ZnCd3In2P2N8 (P1)

ZnCd3In2P2N8 was built from Zn2InPN4 (Pmn21) by replacing 75% of the Zn by Cd in an ordered pattern.

How was it computed?
Structure relaxed by r2SCAN in our DFT code. Also run on that structure: the hybrid HSE06 (VASP). Relaxed separately: PBEsol (our DFT code).

Computing times, on virtual CPUs of a shared AMD EPYC server
Method | k-points | One run
r2SCAN (our DFT code) | 4×5×5 | 2.7 min on 1 CPU
PBEsol (our DFT code) | 4×5×5 | 1.9 min on 1 CPU
r2SCAN+D4 (our DFT code) | 4×5×5 | 92 s on 1 CPU
HISS (our DFT code) | 2×3×3 | 1.9 min on 1 CPU
HSE06 (VASP) | 2×3×3 | not given
One run is the wall time to compute the 16-atom cell from scratch, at fixed geometry with those k-points, plus any analysis of its bands, orbitals and charges, which differs between methods.

The formation energy's elemental references include orthorhombic P.

What does the calculation predict?
Property | Method and value
Band gap (eV) | r2SCAN gives 0.83, HSE06 gives 1.74, PBEsol gives 0.53
Formation energy (eV/atom) | r2SCAN gives −0.255, PBEsol gives −0.195
Volume per atom (Å³) | r2SCAN gives 12.91, PBEsol gives 12.79
Bulk modulus (GPa) | PBEsol gives 156

In r2SCAN the gap is direct; the valence edge is mainly N p. The hybrid HISS in our DFT code disagrees on the band gap, giving 2.46 eV.

What is known of its stability?
At 0 K, r2SCAN finds no imaginary vibration at the zone centre. Its r2SCAN energy of mixing from Zn2InPN4 and Cd2InPN4 in the Pmn21 structure is +13 meV/atom.

Where are the atoms?
The crystal is triclinic (P1). Its primitive cell in POSCAR format:
ZnCd3In2P2N8
1.0
6.4655 -0.0056 0.0087
-0.0048 5.8771 0.0161
0.0071 0.0153 5.4379
N P Cd Zn In
8 2 3 1 2
Direct
0.9971 0.5888 0.1076
0.5191 0.406 0.6057
0.9815 0.3187 0.6985
0.5019 0.6653 0.1951
0.2126 0.1957 0.0928
0.287 0.7967 0.5924
0.7914 0.1936 0.1265
0.7084 0.8288 0.5849
0.9967 0.3266 0.0033
0.503 0.6716 0.495
0.2455 0.8332 0.9995
0.2556 0.167 0.5042
0.7535 0.8421 0.9949
0.7478 0.1725 0.5017
0.9921 0.6366 0.5005
0.5068 0.3568 0.0004